Relaxed structures: PbSnCSe

In PbSnCSe, every Sn atom was replaced by Ti, Ge or Hf. Each began in the structure of PbSnCSe, and the atoms and the lattice relaxed within its symmetry.

PbGeCSe (P3m1), held on the lattice of PbSnCSe, relaxed in rev-vdW-DF2 (VASP):
{"group": "P3m1", "cell": {"a": 3.704, "c": 8.465}, "sites": [["C", "1a", 0, 0, 0.9436], ["Ge", "1c", "2/3", "1/3", 0.9759], ["Pb", "1a", 0, 0, 0.5212], ["Se", "1c", "2/3", "1/3", 0.3093]]}
